Relaxed structures: TaNbW2

The Nb and W atoms of TaNbW2 were arranged in different patterns on the sites that they share. All patterns used one cell of 8 atoms with 6 of these sites, and the atoms and the lattice relaxed.

TaNbW2 (C2/m), C2/m order with 44% unlike pairs, relaxed in PBE (GPAW):
{"group": "C2/m", "cell": {"a": 5.606, "b": 9.151, "c": 2.806, "beta": 109.64}, "sites": [["Nb", "2b", 0, 0.5, 0], ["Ta", "2a", 0, 0, 0], ["W", "4f", 0.25, 0.25, 0.5]]}

TaNbW2 (C2/m), C2/m order with 67% unlike pairs, relaxed in PBE (GPAW):
{"group": "C2/m", "cell": {"a": 6.471, "b": 9.141, "c": 5.598, "beta": 124.97}, "sites": [["Nb", "4e", 0.25, 0.25, 0], ["Ta", "2a", 0, 0, 0], ["Ta", "2d", 0, 0.5, 0.5], ["W", "2b", 0, 0.5, 0], ["W", "2c", 0, 0, 0.5], ["W", "4f", 0.25, 0.25, 0.5]]}
